Crystal record: WRu3 (Pmmm)

This crystal was built from WMo3 (P2/m; itself made from Mo by substitution) by replacing Mo by Ru.

How was it computed?
PBEsol: plane-wave DFT (GPAW), gave the structure
PET-OMat-S: machine-learned potential, relaxed for itself

Computing times, on virtual CPUs of a shared server
Method | k-points | One run
PBEsol (GPAW) | 13×8×7 | 3.3 min on 2 CPUs
SCAN (VASP) | 13×8×7 | not given
PET-OMat-S | n/a | under 1 s on 1 CPU
One run is the wall time to compute the 4-atom cell from scratch, at fixed geometry with those k-points, plus any analysis of its bands, orbitals and charges, which differs between methods.

The cell's proportions changed by 44% as it relaxed. The density of states is a broadened average over interpolated bands, and can be 20% or more from the value at the Fermi level itself. The Fermi velocity is from interpolated bands, which at times puts it 10 to 20% too low.

What does the calculation predict?
Property | PBEsol | PET-OMat-S
Formation energy (eV/atom) | 0.070 | 0.072
Volume per atom (Å³) | 13.95 | 14.41
Bulk modulus (GPa) | n/a | 287
Density of states at E_F (states/eV per atom) | 0.95 | n/a
Shear modulus (GPa) | n/a | 143
Debye temperature from elasticity (K) | n/a | 436
Highest phonon at Γ (cm⁻¹) | 206 | 197
Mean Fermi velocity (10⁵ m/s) | 4.2 | n/a

It has no band gap in PBEsol, and the states at the Fermi level are mainly Ru d. Local-orbital LDA in the program SIESTA disagrees on the bulk modulus, giving 362 GPa.

What is known of its stability?
At 0 K, PBEsol finds no imaginary vibration at the zone centre. In PBEsol it is unstable against its elements.

Where are the atoms?
The crystal is orthorhombic (Pmmm). Its primitive cell in extended XYZ format, in Å:
4
Lattice="2.6751 0 -0.4579 0 3.7808 0 -1.7572 0 5.8197" pbc="T T T"
Ru 0 0 0
Ru 1.561 1.89 1.075
Ru -0.643 1.89 4.286
W 0.459 0 2.681